Relaxed structures: CdP2

In CdP2, one Cd atom in 8 was replaced by Mg, Ti or Fe. All runs used one cell of 24 atoms, in which the atoms and the lattice relaxed.

CdP2 (Pna21), relaxed in vdW-DF3-opt1 (Quantum ESPRESSO):
{"group": "Pna2_1", "cell": {"a": 9.919, "b": 5.414, "c": 5.181}, "sites": [["Cd", "4a", 0.1534, 0.8979, 0.9997], ["P", "4a", 0.0067, 0.2704, 0.8497], ["P", "4a", 0.1209, 0.5604, 0.6544]]}

Mg substituting for Cd in CdP2 (Pna21), 1 in 8, relaxed in HSE06 (our DFT code):
24
Lattice="0.0051 -5.4344 -5.2098 -0.0045 5.4338 -5.2092 9.926 -0.0088 -0.0006" pbc="T T T"
P 3.763 0.292 -9.624
P 9.889 -1.495 -8.605
P 4.909 -1.231 -8.595
Cd 8.426 0.523 -7.814
Cd 3.441 2.157 -7.828
P 1.194 -2.388 -7.011
P 6.151 -0.333 -7.007
P 1.185 3.057 -7.01
P 5.019 -4.222 -5.983
P 0.079 -3.937 -5.98
P 5.02 1.216 -5.996
P 0.062 1.504 -5.989
Cd 6.47 -2.186 -5.208
Cd 1.507 -0.534 -5.211
Cd 6.471 3.248 -5.213
Mg 1.479 4.909 -5.226
P 8.741 -3.055 -4.407
P 3.779 0.321 -4.406
P 8.744 2.393 -4.403
P 9.864 -1.503 -3.389
P 4.901 -1.229 -3.383
Cd 8.422 0.536 -2.602
Cd 3.459 2.173 -2.603
P 6.146 -0.33 -1.8

Mg substituting for Cd in CdP2 (Pna21), 1 in 8, relaxed in PBEsol (our DFT code):
24
Lattice="0.002 -5.3864 -5.1631 -0.0064 5.3838 -5.1604 9.8564 -0.0076 0.0042" pbc="T T T"
P 3.734 0.296 -9.527
P 9.802 -1.462 -8.525
P 4.875 -1.241 -8.511
Cd 3.413 2.126 -7.755
Cd 8.356 0.526 -7.739
P 1.188 3.017 -6.956
P 1.192 -2.36 -6.946
P 6.123 -0.332 -6.929
P 4.993 -4.16 -5.932
P 0.071 -3.918 -5.93
P 4.984 1.229 -5.939
P 0.06 1.464 -5.94
Cd 6.424 -2.154 -5.154
Cd 1.497 -0.538 -5.163
Cd 6.428 3.226 -5.162
Mg 1.484 4.853 -5.186
P 8.653 -3.031 -4.36
P 3.729 0.326 -4.356
P 8.662 2.364 -4.356
P 9.787 -1.471 -3.359
P 4.857 -1.237 -3.35
Cd 8.36 0.537 -2.574
Cd 3.428 2.15 -2.572
P 6.122 -0.333 -1.779

Mg substituting for Cd in CdP2 (Pna21), 1 in 8, relaxed in r2SCAN (our DFT code):
24
Lattice="0.0055 -5.4277 -5.2053 -0.0055 5.4276 -5.2051 9.9229 -0.01 -0.0001" pbc="T T T"
P 3.759 0.283 -9.618
P 9.882 -1.486 -8.594
P 4.906 -1.239 -8.584
Cd 8.419 0.531 -7.806
Cd 3.436 2.142 -7.824
P 1.198 -2.39 -7.006
P 6.154 -0.328 -7.001
P 1.189 3.05 -7.009
P 5.023 -4.211 -5.975
P 0.081 -3.938 -5.973
P 5.021 1.222 -5.988
P 0.066 1.497 -5.983
Cd 6.471 -2.174 -5.203
Cd 1.508 -0.543 -5.207
Cd 6.472 3.253 -5.211
Mg 1.479 4.898 -5.224
P 8.732 -3.048 -4.405
P 3.772 0.316 -4.403
P 8.737 2.395 -4.402
P 9.855 -1.495 -3.384
P 4.894 -1.236 -3.377
Cd 8.415 0.545 -2.602
Cd 3.456 2.161 -2.6
P 6.149 -0.326 -1.8

Mg substituting for Cd in CdP2 (Pna21), 1 in 8, relaxed in vdW-DF3-opt1 (Quantum ESPRESSO):
24
Lattice="0.0057 -5.4083 -5.1831 -0.0064 5.4073 -5.182 9.9144 -0.0111 0.0006" pbc="T T T"
P 3.75 0.284 -9.574
P 9.87 -1.463 -8.563
P 4.903 -1.255 -8.549
Cd 8.4 0.532 -7.77
Cd 3.418 2.122 -7.791
P 1.204 -2.372 -6.974
P 6.158 -0.334 -6.964
P 1.196 3.043 -6.977
P 5.023 -4.177 -5.952
P 0.083 -3.941 -5.951
P 5.017 1.236 -5.967
P 0.067 1.472 -5.961
Cd 6.476 -2.159 -5.176
Cd 1.518 -0.546 -5.183
Cd 6.478 3.245 -5.187
Mg 1.491 4.874 -5.203
P 8.714 -3.045 -4.382
P 3.759 0.322 -4.379
P 8.72 2.378 -4.378
P 9.844 -1.472 -3.373
P 4.886 -1.251 -3.365
Cd 8.397 0.548 -2.587
Cd 3.44 2.147 -2.584
P 6.153 -0.333 -1.789

Mg substituting for Cd in CdP2 (Pna21), 1 in 8, relaxed in r2SCAN+rVV10 (our DFT code):
24
Lattice="0.0062 -5.4028 -5.1766 -0.0059 5.4027 -5.1765 9.8992 -0.011 -0.0003" pbc="T T T"
P 3.749 0.277 -9.566
P 9.857 -1.472 -8.545
P 4.896 -1.242 -8.535
Cd 8.392 0.532 -7.764
Cd 3.422 2.127 -7.784
P 1.198 -2.379 -6.968
P 6.142 -0.325 -6.962
P 1.189 3.034 -6.972
P 5.009 1.224 -5.954
P 5.013 -4.185 -5.94
P 0.081 -3.927 -5.939
P 0.067 1.482 -5.949
Cd 6.461 -2.161 -5.175
Cd 1.51 -0.542 -5.179
Cd 6.463 3.24 -5.184
Mg 1.481 4.872 -5.196
P 8.708 -3.033 -4.381
P 3.76 0.313 -4.378
P 8.714 2.385 -4.378
P 9.831 -1.481 -3.364
P 4.882 -1.239 -3.358
Cd 8.388 0.545 -2.589
Cd 3.442 2.148 -2.586
P 6.138 -0.324 -1.791

Ti substituting for Cd in CdP2 (Pna21), 1 in 8, spin-polarized, relaxed in HSE06 (our DFT code):
24
Lattice="-0.0014 -5.4452 -5.2107 -0.0151 5.4313 -5.1964 9.9228 -0.0125 0.0154" pbc="T T T"
P 3.748 0.262 -9.581
P 9.9 -1.488 -8.643
P 4.906 -1.257 -8.563
Cd 8.421 0.488 -7.802
Cd 3.409 2.138 -7.794
P 1.178 -2.374 -7.031
P 6.143 -0.35 -6.981
P 1.158 3.049 -6.986
P 5.001 -4.242 -5.963
P 0.085 -3.928 -5.974
P 5.007 1.201 -5.977
P 0.032 1.483 -5.977
Ti 1.499 4.965 -5.273
Cd 6.453 -2.201 -5.183
Cd 1.498 -0.541 -5.212
Cd 6.459 3.231 -5.192
P 8.73 -3.061 -4.389
P 3.765 0.31 -4.385
P 8.729 2.381 -4.377
P 9.854 -1.512 -3.37
P 4.885 -1.239 -3.358
Cd 8.419 0.524 -2.575
Cd 3.445 2.166 -2.583
P 6.136 -0.338 -1.78

Ti substituting for Cd in CdP2 (Pna21), 1 in 8, spin-polarized, relaxed in PBEsol (our DFT code):
24
Lattice="0.0037 -5.3909 -5.146 -0.0327 5.3631 -5.1172 9.8298 -0.0332 0.0274" pbc="T T T"
P 3.672 0.218 -9.414
P 0.033 -1.408 -8.645
P 4.839 -1.32 -8.432
Cd 8.352 0.427 -7.705
Cd 3.325 2.08 -7.652
P 1.178 -2.323 -6.956
P 6.102 -0.386 -6.884
P 1.135 3.032 -6.836
P 4.945 -4.204 -5.872
P 0.097 -3.895 -5.881
P 4.96 1.178 -5.898
P -0.001 1.422 -5.887
Ti 1.504 4.963 -5.266
Cd 6.39 -2.192 -5.098
Cd 1.486 -0.545 -5.15
Cd 6.392 3.167 -5.106
P 8.628 -3.041 -4.301
P 3.708 0.285 -4.312
P 8.619 2.331 -4.29
P 9.766 -1.482 -3.304
P 4.827 -1.275 -3.297
Cd 8.336 0.507 -2.515
Cd 3.371 2.09 -2.528
P 6.089 -0.359 -1.735

Ti substituting for Cd in CdP2 (Pna21), 1 in 8, spin-polarized, relaxed in r2SCAN (our DFT code):
24
Lattice="0.0026 -5.4366 -5.2013 -0.0175 5.4213 -5.1857 9.9053 -0.0184 0.0139" pbc="T T T"
P 3.723 0.244 -9.561
P -0.007 -1.457 -8.657
P 4.892 -1.275 -8.547
Cd 8.411 0.485 -7.792
Cd 3.389 2.12 -7.774
P 1.188 -2.368 -7.024
P 6.141 -0.354 -6.976
P 1.16 3.056 -6.956
P 0.103 -3.93 -5.958
P 5.005 1.197 -5.968
P 0.032 1.474 -5.959
P 4.99 -4.237 -5.948
Ti 1.493 4.968 -5.268
Cd 6.447 -2.197 -5.176
Cd 1.498 -0.548 -5.205
Cd 6.45 3.226 -5.186
P 8.718 -3.055 -4.381
P 3.756 0.296 -4.38
P 8.707 2.376 -4.368
P 9.836 -1.502 -3.358
P 4.875 -1.253 -3.35
Cd 8.4 0.529 -2.57
Cd 3.43 2.142 -2.583
P 6.128 -0.338 -1.776

Ti substituting for Cd in CdP2 (Pna21), 1 in 8, spin-polarized, relaxed in r2SCAN+rVV10 (our DFT code):
24
Lattice="0.0048 -5.4124 -5.1721 -0.0213 5.3946 -5.1538 9.8826 -0.0238 0.0155" pbc="T T T"
P 3.716 0.231 -9.5
P -0.005 -1.437 -8.618
P 4.883 -1.288 -8.491
Cd 8.385 0.477 -7.747
Cd 3.369 2.097 -7.728
P 1.185 -2.354 -6.987
P 6.129 -0.357 -6.931
P 1.157 3.036 -6.915
P 4.98 -4.215 -5.911
P 0.104 -3.916 -5.92
P 4.991 1.194 -5.932
P 0.028 1.456 -5.922
Cd 1.5 -0.549 -5.177
Cd 6.44 3.207 -5.155
Ti 1.499 4.948 -5.248
Cd 6.437 -2.189 -5.143
P 8.693 -3.043 -4.353
P 3.744 0.289 -4.353
P 8.682 2.362 -4.34
P 9.813 -1.491 -3.335
P 4.861 -1.26 -3.326
Cd 8.376 0.525 -2.55
Cd 3.409 2.122 -2.564
P 6.116 -0.339 -1.765

Fe substituting for Cd in CdP2 (Pna21), 1 in 8, spin-polarized, relaxed in HSE06 (our DFT code):
24
Lattice="0.0189 -5.41 -5.1835 -0.0038 5.4037 -5.1769 9.8796 -0.0206 -0.0145" pbc="T T T"
P 3.669 0.25 -9.586
P 0.048 -1.461 -8.62
P 4.865 -1.255 -8.576
Cd 8.421 0.484 -7.789
Cd 3.392 2.143 -7.776
P 1.229 -2.378 -6.979
P 6.132 -0.363 -7.009
P 1.188 3.116 -6.881
P 5.015 1.188 -5.991
P 4.967 -4.226 -5.945
P 0.124 -3.939 -5.934
P 0.07 1.507 -5.941
Cd 6.456 -2.21 -5.195
Cd 1.51 -0.531 -5.182
Cd 6.441 3.216 -5.195
Fe 1.467 4.929 -5.196
P 8.741 -3.049 -4.385
P 3.78 0.296 -4.403
P 8.707 2.379 -4.381
P 9.836 -1.481 -3.361
P 4.893 -1.251 -3.376
Cd 8.374 0.532 -2.587
Cd 3.438 2.129 -2.612
P 6.108 -0.335 -1.787

Fe substituting for Cd in CdP2 (Pna21), 1 in 8, spin-polarized, relaxed in PBEsol (our DFT code):
24
Lattice="0.0076 -5.3273 -5.1126 -0.0082 5.3388 -5.1246 9.7402 -0.0143 0.0005" pbc="T T T"
P 3.502 0.247 -9.45
P 0.126 -1.386 -8.601
P 4.752 -1.253 -8.482
Cd 8.316 0.487 -7.706
Cd 3.291 2.134 -7.659
P 1.219 -2.322 -6.892
P 6.06 -0.374 -6.942
P 1.164 3.179 -6.724
P 4.95 1.194 -5.934
P 0.064 1.49 -5.88
P 4.844 -4.15 -5.836
P 0.158 -3.932 -5.849
Cd 6.369 -2.182 -5.135
Cd 1.484 -0.511 -5.123
Cd 6.352 3.187 -5.135
Fe 1.429 4.901 -5.131
P 3.717 0.292 -4.351
P 8.616 -3.003 -4.312
P 8.566 2.365 -4.3
P 9.692 -1.415 -3.298
P 4.824 -1.262 -3.329
Cd 3.377 2.077 -2.582
Cd 8.238 0.559 -2.534
P 6.024 -0.328 -1.739

Fe substituting for Cd in CdP2 (Pna21), 1 in 8, spin-polarized, relaxed in r2SCAN (our DFT code):
24
Lattice="0.0214 -5.3911 -5.1659 -0.0037 5.3882 -5.1628 9.8504 -0.0228 -0.0169" pbc="T T T"
P 3.616 0.23 -9.56
P 0.088 -1.433 -8.627
P 4.835 -1.267 -8.556
Cd 8.409 0.482 -7.774
Cd 3.359 2.13 -7.748
P 1.241 -2.369 -6.96
P 6.124 -0.369 -7.006
P 1.189 3.147 -6.822
P 5.012 1.185 -5.982
P 4.937 -4.214 -5.916
P 0.147 -3.941 -5.906
P 0.076 1.505 -5.918
Cd 6.444 -2.206 -5.186
Cd 1.51 -0.53 -5.168
Cd 6.426 3.212 -5.184
Fe 1.455 4.933 -5.175
P 8.725 -3.034 -4.37
P 3.773 0.281 -4.4
P 8.678 2.38 -4.366
P 4.881 -1.263 -3.364
P 9.809 -1.46 -3.344
Cd 8.341 0.545 -2.58
Cd 3.42 2.099 -2.614
P 6.091 -0.33 -1.777

Fe substituting for Cd in CdP2 (Pna21), 1 in 8, spin-polarized, relaxed in r2SCAN+rVV10 (our DFT code):
24
Lattice="0.0219 -5.3659 -5.1377 -0.0047 5.3632 -5.1349 9.8257 -0.0241 -0.0164" pbc="T T T"
P 3.605 0.224 -9.506
P 0.09 -1.416 -8.582
P 4.823 -1.272 -8.507
Cd 8.383 0.48 -7.732
Cd 3.341 2.115 -7.707
P 6.112 -0.368 -6.969
P 1.239 -2.357 -6.923
P 1.189 3.135 -6.783
P 5 1.185 -5.95
P 4.924 -4.188 -5.88
P 0.147 -3.929 -5.873
P 0.076 1.493 -5.886
Cd 6.435 -2.194 -5.159
Cd 6.416 3.198 -5.156
Cd 1.51 -0.529 -5.141
Fe 1.456 4.912 -5.149
P 3.763 0.275 -4.378
P 8.701 -3.019 -4.346
P 8.654 2.371 -4.341
P 9.783 -1.445 -3.323
P 4.868 -1.268 -3.344
Cd 8.312 0.546 -2.565
Cd 3.402 2.08 -2.601
P 6.077 -0.328 -1.766
